Relaxed structures: GaAl2PSb2

One point defect at a time was put into GaAl2PSb2: Sb-on-P antisite; Sb vacancy; Sb interstitial. The perfect cell has 30 atoms. Its lattice was held, and the atoms relaxed.

GaAl2PSb2 (Cm), relaxed in r2SCAN:
{"group": "Cm", "cell": {"a": 7.257, "b": 12.579, "c": 4.197, "beta": 125.34}, "sites": [["Al", "4b", 0.4833, 0.1525, 0.9832], ["Ga", "2a", 0.0302, 0, 0.0306], ["P", "2a", 0.2477, 0, 0.7477], ["Sb", "4b", 0.2527, 0.3352, 0.7526]]}

GaAl2PSb2 (Cm), relaxed in PBEsol:
{"group": "Cm", "cell": {"a": 7.234, "b": 12.539, "c": 4.184, "beta": 125.33}, "sites": [["Al", "4b", 0.4833, 0.1522, 0.9831], ["Ga", "2a", 0.0307, 0, 0.0312], ["P", "2a", 0.2461, 0, 0.7463], ["Sb", "4b", 0.2533, 0.3352, 0.7531]]}

A neutral Sb-on-P antisite in GaAl2PSb2 (Cm), 30-atom cell, relaxed in r2SCAN:
30
Lattice="6.2962 6.2894 2.9602 6.2962 -6.2894 2.9602 8.395 0 -5.9205" pbc="T T T"
Ga 8.39 0 -5.738
P 10.467 0 -4.459
P 6.321 0 -4.446
Al 10.464 -1.89 -3.038
Al 10.464 1.89 -3.038
Sb 8.352 -2.085 -1.483
Sb 12.61 -2.079 -1.521
Sb 8.352 2.085 -1.483
Sb 12.61 2.079 -1.521
Sb 16.766 -2.094 -1.403
Sb 16.766 2.094 -1.403
Al 8.401 -4.372 -0.117
Al 12.584 -4.346 -0.128
Al 12.584 4.346 -0.128
Al 8.401 4.372 -0.117
Ga 8.198 0 0.101
Ga 12.77 0 0.081
Ga 4.153 0 0.179
Ga 16.85 0 0.196
Sb 10.494 -4.256 1.482
Sb 6.348 -4.207 1.519
P 6.223 0 1.471
Sb 10.489 0 1.453
P 14.766 0 1.452
Sb 6.348 4.207 1.519
Sb 10.494 4.256 1.482
Al 6.331 -1.923 2.854
Al 6.331 1.923 2.854
Al 10.494 -2.093 2.989
Al 10.494 2.093 2.989

A neutral Sb-on-P antisite in GaAl2PSb2 (Cm), 30-atom cell, relaxed in PBEsol:
30
Lattice="6.2754 6.2694 2.9506 6.2754 -6.2694 2.9506 8.3672 0 -5.9011" pbc="T T T"
Ga 8.36 0 -5.718
P 10.43 0 -4.456
P 6.304 0 -4.436
Al 10.427 -1.877 -3.027
Al 10.427 1.877 -3.027
Sb 8.324 -2.078 -1.474
Sb 12.569 -2.072 -1.518
Sb 8.324 2.078 -1.474
Sb 12.569 2.072 -1.518
Sb 16.708 -2.088 -1.389
Sb 16.708 2.088 -1.389
Al 8.375 -4.363 -0.119
Al 12.543 -4.332 -0.129
Al 12.543 4.332 -0.129
Al 8.375 4.363 -0.119
Ga 8.164 0 0.104
Ga 12.732 0 0.079
Ga 4.136 0 0.179
Ga 16.8 0 0.2
Sb 10.454 0 1.442
P 14.722 0 1.437
Sb 6.33 -4.196 1.516
Sb 10.46 -4.244 1.479
P 6.195 0 1.462
Sb 6.33 4.196 1.516
Sb 10.46 4.244 1.479
Al 6.314 -1.915 2.843
Al 6.314 1.915 2.843
Al 10.457 -2.086 2.981
Al 10.457 2.086 2.981

A neutral Sb vacancy in GaAl2PSb2 (Cm), 30-atom cell, relaxed in r2SCAN:
29
Lattice="6.2962 6.2894 2.9602 6.2962 -6.2894 2.9602 8.395 0 -5.9205" pbc="T T T"
P 10.46 0.01 -4.465
Al 10.455 1.984 -3.125
Al 10.497 -1.876 -3.036
Ga 14.653 6.044 -2.935
Al 14.692 1.619 -2.823
Sb 17.103 -2.042 -1.56
Sb 8.326 -2.051 -1.479
Sb 12.676 -2.064 -1.47
Sb 12.529 2.144 -1.485
Sb 8.38 2.133 -1.439
Sb 16.829 2.086 -1.432
Al 12.609 -4.398 -0.116
Al 8.411 -4.33 -0.082
Al 7.782 4.425 -0.056
Al 12.419 4.423 -0.058
Ga 16.765 -0.068 0.207
Ga 4.141 0.004 0.167
Ga 8.461 0.012 0.181
Ga 12.619 0.049 0.158
P 6.313 -0.021 1.434
P 18.848 -0.016 1.438
Sb 10.161 4.251 1.432
Sb 6.292 -4.262 1.49
Sb 10.551 -4.157 1.535
P 10.576 0.004 1.482
P 14.654 0.007 1.493
Al 10.502 1.972 2.811
Al 6.453 -1.952 2.865
Al 11.146 -1.857 2.927

A neutral Sb vacancy in GaAl2PSb2 (Cm), 30-atom cell, relaxed in PBEsol:
29
Lattice="6.2754 6.2694 2.9506 6.2754 -6.2694 2.9506 8.3672 0 -5.9011" pbc="T T T"
P 10.411 0.002 -4.468
Al 10.408 1.974 -3.126
Al 10.465 -1.869 -3.022
Ga 14.604 5.983 -2.947
Al 14.642 1.66 -2.842
Sb 17.065 -2.035 -1.564
Sb 12.644 -2.061 -1.457
Sb 8.289 -2.045 -1.476
Sb 12.477 2.136 -1.482
Sb 8.356 2.138 -1.416
Sb 16.777 2.079 -1.424
Al 12.574 -4.393 -0.112
Al 8.387 -4.315 -0.078
Al 12.362 4.413 -0.062
Al 7.736 4.42 -0.03
Ga 16.705 -0.074 0.206
Ga 4.129 0.007 0.171
Ga 8.429 0.009 0.186
Ga 12.583 0.048 0.163
P 6.289 -0.017 1.421
P 18.796 -0.019 1.411
Sb 10.111 4.242 1.427
Sb 6.27 -4.265 1.494
Sb 10.52 -4.131 1.543
P 10.541 -0.006 1.476
P 14.612 0.001 1.493
Al 10.47 1.964 2.796
Al 6.439 -1.941 2.855
Al 11.135 -1.84 2.943

A neutral Sb interstitial in GaAl2PSb2 (Cm), 30-atom cell, relaxed in r2SCAN:
31
Lattice="6.2962 6.2894 2.9602 6.2962 -6.2894 2.9602 8.395 0 -5.9205" pbc="T T T"
P 9.923 0.15 -4.297
Al 10.653 -1.881 -3.269
Al 10.335 2.018 -2.88
Sb 8.501 -2.043 -1.648
Sb 16.778 2.088 -1.588
Sb 12.626 -2.091 -1.491
Sb 12.626 1.987 -1.516
Sb 16.859 -2.063 -1.377
Sb 8.279 2.143 -1.29
Al 8.253 -4.292 -0.266
Al 12.673 4.332 -0.24
Al 12.616 -4.389 -0.089
Al 8.366 4.477 -0.02
Ga 8.66 -0.076 0.109
Ga 20.694 0.032 0.109
Ga 16.719 0.085 0.137
Ga 12.674 -0.04 0.158
Ga 4.756 -1.268 0.766
Sb 3.74 1.095 0.823
Sb 10.363 -4.045 1.248
Sb 10.592 4.113 1.309
Sb 6.23 -4.206 1.424
P 10.645 -0.036 1.413
P 14.692 0.015 1.441
P 18.738 0.026 1.446
P 6.786 -0.154 1.504
Sb 6.256 4.211 1.509
Al 6.285 1.819 2.728
Al 10.474 1.892 2.726
Al 10.493 -1.902 2.821
Al 6.415 -1.993 2.923

A neutral Sb interstitial in GaAl2PSb2 (Cm), 30-atom cell, relaxed in PBEsol:
31
Lattice="6.2754 6.2694 2.9506 6.2754 -6.2694 2.9506 8.3672 0 -5.9011" pbc="T T T"
P 9.883 0.18 -4.298
Al 10.733 -1.848 -3.348
Al 10.255 1.998 -2.823
Sb 8.555 -2.024 -1.704
Sb 16.705 2.065 -1.594
Sb 12.602 -2.111 -1.466
Sb 12.57 1.966 -1.512
Sb 16.862 -2.08 -1.346
Sb 8.216 2.135 -1.221
Al 8.198 -4.245 -0.301
Al 12.665 4.316 -0.248
Al 12.585 -4.396 -0.069
Al 8.347 4.488 -0.002
Ga 8.617 -0.117 0.114
Ga 16.661 0.087 0.143
Ga 20.611 0.061 0.091
Ga 12.627 -0.054 0.159
Sb 3.755 1.133 0.836
Ga 4.624 -1.346 0.851
Sb 10.311 -4.041 1.222
Sb 10.579 4.158 1.306
Sb 6.184 -4.15 1.406
P 10.605 -0.036 1.407
P 14.637 0.021 1.43
P 18.673 0.024 1.435
P 6.701 -0.188 1.463
Sb 6.247 4.197 1.526
Al 6.245 1.784 2.706
Al 10.412 1.912 2.682
Al 10.489 -1.911 2.801
Al 6.44 -1.978 2.964
